Crystal record: HfZrTi2Pd4Cu4In4 (I-42m)

HfZrTi2Pd4Cu4In4 was modelled from HfTiPd2Cu2Al2 (P-4m2) by replacing 50% of the Hf by Zr in an ordered pattern, then replacing Al by In.

How was it computed?
We optimised the atoms and lattice with plane-wave r2SCAN in VASP, keeping the symmetry. For comparison we relaxed it with PBEsol (VASP) and the machine-learned potential PET-OMat-S.

Computing times, on virtual CPUs of a shared AMD EPYC server
Method | k-points | One run
r2SCAN (VASP) | 6×6×6 | not given
r2SCAN (GPAW) | 6×6×6 | 26 min on 8 CPUs
PBEsol (VASP) | 6×6×6 | not given
TASK (VASP) | 6×6×6 | not given
PET-OMat-S | n/a | under 1 s on 1 CPU
One run is the wall time to compute the 16-atom cell from scratch, at fixed geometry with those k-points, plus any analysis of its bands, orbitals and charges, which differs between methods.

The density of states is a broadened average over interpolated bands, and can be 20% or more from the value at the Fermi level itself.

Where are the atoms?
The crystal is tetragonal (I-42m). Its primitive cell in extended XYZ format, in Å:
16
Lattice="-4.5244 4.5244 0 -4.5244 -4.5244 0 4.5244 0 6.4008" pbc="T T T"
In -2.262 -2.262 0
In -2.262 2.262 0
In 0 0 3.158
In -4.524 0 3.243
Ti -2.262 -2.262 3.2
Ti -2.262 2.262 3.2
Cu 0 2.222 4.721
Cu 0 -2.222 4.721
Cu -6.747 0 1.68
Cu -2.302 0 1.68
Pd -4.524 -2.225 1.65
Pd -4.524 2.225 1.65
Pd 2.225 0 4.751
Pd -2.225 0 4.751
Zr 0 0 0
Hf -4.524 0 0

What does the calculation predict?
Formation energy (eV/atom): r2SCAN gives −0.455, PBEsol gives −0.439, PET-OMat-S gives −0.408
Volume per atom (Å³): r2SCAN gives 16.38, PBEsol gives 16.04, PET-OMat-S gives 16.72
Bulk modulus (GPa): PET-OMat-S gives 127
Density of states within 0.4 eV of E_F (states/eV per atom): r2SCAN gives 0.44, PBEsol gives 0.46

It has no band gap in r2SCAN.

What is known of its stability?
At 0 K, PET-OMat-S finds no imaginary vibration in a supercell of 64 atoms.